Relaxed structures: VTiSiC3

Hydrostatic pressure was applied to VTiSiC3. The atoms and the lattice relaxed at each pressure.

VTiSiC3 (P3m1), relaxed in LDA (VASP):
{"group": "P3m1", "cell": {"a": 3.129, "c": 7.96}, "sites": [["C", "1a", 0, 0, 0.9806], ["C", "1b", "1/3", "2/3", 0.3462], ["C", "1c", "2/3", "1/3", 0.671], ["Si", "1a", 0, 0, 0.7444], ["Ti", "1b", "1/3", "2/3", 0.085], ["V", "1c", "2/3", "1/3", 0.4228]]}

VTiSiC3 (P3m1), relaxed in BEEF-vdW (VASP):
{"group": "P3m1", "cell": {"a": 3.174, "c": 8.08}, "sites": [["C", "1a", 0, 0, 0.9798], ["C", "1b", "1/3", "2/3", 0.3454], ["C", "1c", "2/3", "1/3", 0.6729], ["Si", "1a", 0, 0, 0.7452], ["Ti", "1b", "1/3", "2/3", 0.0834], ["V", "1c", "2/3", "1/3", 0.4233]]}

VTiSiC3 (P3m1), relaxed in r2SCAN+D3(BJ)-ATM (our DFT code):
{"group": "P3m1", "cell": {"a": 3.154, "c": 8.007}, "sites": [["C", "1a", 0, 0, 0.9802], ["C", "1b", "1/3", "2/3", 0.3459], ["C", "1c", "2/3", "1/3", 0.6724], ["Si", "1a", 0, 0, 0.7452], ["Ti", "1b", "1/3", "2/3", 0.0831], ["V", "1c", "2/3", "1/3", 0.4232]]}

VTiSiC3 (P3m1), at 1.5 GPa, relaxed in r2SCAN (our DFT code):
{"group": "P3m1", "cell": {"a": 3.154, "c": 8.007}, "sites": [["C", "1a", 0, 0, 0.9802], ["C", "1b", "1/3", "2/3", 0.3459], ["C", "1c", "2/3", "1/3", 0.6724], ["Si", "1a", 0, 0, 0.7452], ["Ti", "1b", "1/3", "2/3", 0.0831], ["V", "1c", "2/3", "1/3", 0.4231]]}

VTiSiC3 (P3m1), at 1.5 GPa, relaxed in PBEsol (our DFT code):
{"group": "P3m1", "cell": {"a": 3.138, "c": 7.977}, "sites": [["C", "1a", 0, 0, 0.9805], ["C", "1b", "1/3", "2/3", 0.3463], ["C", "1c", "2/3", "1/3", 0.6711], ["Si", "1a", 0, 0, 0.7445], ["Ti", "1b", "1/3", "2/3", 0.0846], ["V", "1c", "2/3", "1/3", 0.4229]]}

VTiSiC3 (P3m1), at 1.5 GPa, relaxed in LDA (VASP):
{"group": "P3m1", "cell": {"a": 3.122, "c": 7.941}, "sites": [["C", "1a", 0, 0, 0.9805], ["C", "1b", "1/3", "2/3", 0.3461], ["C", "1c", "2/3", "1/3", 0.671], ["Si", "1a", 0, 0, 0.7443], ["Ti", "1b", "1/3", "2/3", 0.0851], ["V", "1c", "2/3", "1/3", 0.4229]]}

VTiSiC3 (P3m1), at 1.5 GPa, relaxed in BEEF-vdW (VASP):
{"group": "P3m1", "cell": {"a": 3.166, "c": 8.059}, "sites": [["C", "1a", 0, 0, 0.9797], ["C", "1b", "1/3", "2/3", 0.3453], ["C", "1c", "2/3", "1/3", 0.673], ["Si", "1a", 0, 0, 0.7451], ["Ti", "1b", "1/3", "2/3", 0.0836], ["V", "1c", "2/3", "1/3", 0.4234]]}

VTiSiC3 (P3m1), at 1.5 GPa, relaxed in r2SCAN+D3(BJ)-ATM (our DFT code):
{"group": "P3m1", "cell": {"a": 3.146, "c": 7.988}, "sites": [["C", "1a", 0, 0, 0.9801], ["C", "1b", "1/3", "2/3", 0.3459], ["C", "1c", "2/3", "1/3", 0.6724], ["Si", "1a", 0, 0, 0.7451], ["Ti", "1b", "1/3", "2/3", 0.0832], ["V", "1c", "2/3", "1/3", 0.4232]]}

VTiSiC3 (P3m1), at 1.5 GPa, relaxed in HSE06 (our DFT code):
{"group": "P3m1", "cell": {"a": 3.14, "c": 7.977}, "sites": [["C", "1a", 0, 0, 0.9808], ["C", "1b", "1/3", "2/3", 0.3469], ["C", "1c", "2/3", "1/3", 0.6716], ["Si", "1a", 0, 0, 0.7448], ["Ti", "1b", "1/3", "2/3", 0.083], ["V", "1c", "2/3", "1/3", 0.4229]]}

VTiSiC3 (P3m1), at 3 GPa, relaxed in r2SCAN (our DFT code):
{"group": "P3m1", "cell": {"a": 3.146, "c": 7.988}, "sites": [["C", "1a", 0, 0, 0.9801], ["C", "1b", "1/3", "2/3", 0.3459], ["C", "1c", "2/3", "1/3", 0.6724], ["Si", "1a", 0, 0, 0.7452], ["Ti", "1b", "1/3", "2/3", 0.0832], ["V", "1c", "2/3", "1/3", 0.4232]]}

VTiSiC3 (P3m1), at 3 GPa, relaxed in PBEsol (our DFT code):
{"group": "P3m1", "cell": {"a": 3.13, "c": 7.958}, "sites": [["C", "1a", 0, 0, 0.9805], ["C", "1b", "1/3", "2/3", 0.3462], ["C", "1c", "2/3", "1/3", 0.6711], ["Si", "1a", 0, 0, 0.7445], ["Ti", "1b", "1/3", "2/3", 0.0847], ["V", "1c", "2/3", "1/3", 0.423]]}

VTiSiC3 (P3m1), at 3 GPa, relaxed in LDA (VASP):
{"group": "P3m1", "cell": {"a": 3.114, "c": 7.922}, "sites": [["C", "1a", 0, 0, 0.9805], ["C", "1b", "1/3", "2/3", 0.346], ["C", "1c", "2/3", "1/3", 0.6711], ["Si", "1a", 0, 0, 0.7443], ["Ti", "1b", "1/3", "2/3", 0.0852], ["V", "1c", "2/3", "1/3", 0.4229]]}

VTiSiC3 (P3m1), at 3 GPa, relaxed in BEEF-vdW (VASP):
{"group": "P3m1", "cell": {"a": 3.157, "c": 8.038}, "sites": [["C", "1a", 0, 0, 0.9796], ["C", "1b", "1/3", "2/3", 0.3452], ["C", "1c", "2/3", "1/3", 0.673], ["Si", "1a", 0, 0, 0.745], ["Ti", "1b", "1/3", "2/3", 0.0837], ["V", "1c", "2/3", "1/3", 0.4234]]}

VTiSiC3 (P3m1), at 3 GPa, relaxed in r2SCAN+D3(BJ)-ATM (our DFT code):
{"group": "P3m1", "cell": {"a": 3.138, "c": 7.969}, "sites": [["C", "1a", 0, 0, 0.98], ["C", "1b", "1/3", "2/3", 0.3458], ["C", "1c", "2/3", "1/3", 0.6725], ["Si", "1a", 0, 0, 0.7451], ["Ti", "1b", "1/3", "2/3", 0.0834], ["V", "1c", "2/3", "1/3", 0.4233]]}

VTiSiC3 (P3m1), at 3 GPa, relaxed in HSE06 (our DFT code):
{"group": "P3m1", "cell": {"a": 3.133, "c": 7.958}, "sites": [["C", "1a", 0, 0, 0.9807], ["C", "1b", "1/3", "2/3", 0.3468], ["C", "1c", "2/3", "1/3", 0.6716], ["Si", "1a", 0, 0, 0.7447], ["Ti", "1b", "1/3", "2/3", 0.0831], ["V", "1c", "2/3", "1/3", 0.423]]}

VTiSiC3 (P3m1), at 6 GPa, relaxed in r2SCAN (our DFT code):
{"group": "P3m1", "cell": {"a": 3.132, "c": 7.952}, "sites": [["C", "1a", 0, 0, 0.98], ["C", "1b", "1/3", "2/3", 0.3457], ["C", "1c", "2/3", "1/3", 0.6725], ["Si", "1a", 0, 0, 0.745], ["Ti", "1b", "1/3", "2/3", 0.0835], ["V", "1c", "2/3", "1/3", 0.4233]]}

VTiSiC3 (P3m1), at 6 GPa, relaxed in PBEsol (our DFT code):
{"group": "P3m1", "cell": {"a": 3.115, "c": 7.922}, "sites": [["C", "1a", 0, 0, 0.9804], ["C", "1b", "1/3", "2/3", 0.3461], ["C", "1c", "2/3", "1/3", 0.6712], ["Si", "1a", 0, 0, 0.7443], ["Ti", "1b", "1/3", "2/3", 0.085], ["V", "1c", "2/3", "1/3", 0.4231]]}

VTiSiC3 (P3m1), at 6 GPa, relaxed in LDA (VASP):
{"group": "P3m1", "cell": {"a": 3.1, "c": 7.888}, "sites": [["C", "1a", 0, 0, 0.9803], ["C", "1b", "1/3", "2/3", 0.3459], ["C", "1c", "2/3", "1/3", 0.6712], ["Si", "1a", 0, 0, 0.7441], ["Ti", "1b", "1/3", "2/3", 0.0854], ["V", "1c", "2/3", "1/3", 0.423]]}

VTiSiC3 (P3m1), at 6 GPa, relaxed in BEEF-vdW (VASP):
{"group": "P3m1", "cell": {"a": 3.142, "c": 7.999}, "sites": [["C", "1a", 0, 0, 0.9795], ["C", "1b", "1/3", "2/3", 0.345], ["C", "1c", "2/3", "1/3", 0.6731], ["Si", "1a", 0, 0, 0.7449], ["Ti", "1b", "1/3", "2/3", 0.084], ["V", "1c", "2/3", "1/3", 0.4236]]}

VTiSiC3 (P3m1), at 6 GPa, relaxed in r2SCAN+D3(BJ)-ATM (our DFT code):
{"group": "P3m1", "cell": {"a": 3.124, "c": 7.933}, "sites": [["C", "1a", 0, 0, 0.9799], ["C", "1b", "1/3", "2/3", 0.3457], ["C", "1c", "2/3", "1/3", 0.6725], ["Si", "1a", 0, 0, 0.7449], ["Ti", "1b", "1/3", "2/3", 0.0836], ["V", "1c", "2/3", "1/3", 0.4234]]}

VTiSiC3 (P3m1), at 6 GPa, relaxed in HSE06 (our DFT code):
{"group": "P3m1", "cell": {"a": 3.119, "c": 7.922}, "sites": [["C", "1a", 0, 0, 0.9806], ["C", "1b", "1/3", "2/3", 0.3467], ["C", "1c", "2/3", "1/3", 0.6717], ["Si", "1a", 0, 0, 0.7446], ["Ti", "1b", "1/3", "2/3", 0.0834], ["V", "1c", "2/3", "1/3", 0.423]]}

VTiSiC3 (P3m1), at 6 GPa, relaxed in HISS (our DFT code):
{"group": "P3m1", "cell": {"a": 3.11, "c": 7.892}, "sites": [["C", "1a", 0, 0, 0.9807], ["C", "1b", "1/3", "2/3", 0.3467], ["C", "1c", "2/3", "1/3", 0.6721], ["Si", "1a", 0, 0, 0.7447], ["Ti", "1b", "1/3", "2/3", 0.0826], ["V", "1c", "2/3", "1/3", 0.4231]]}
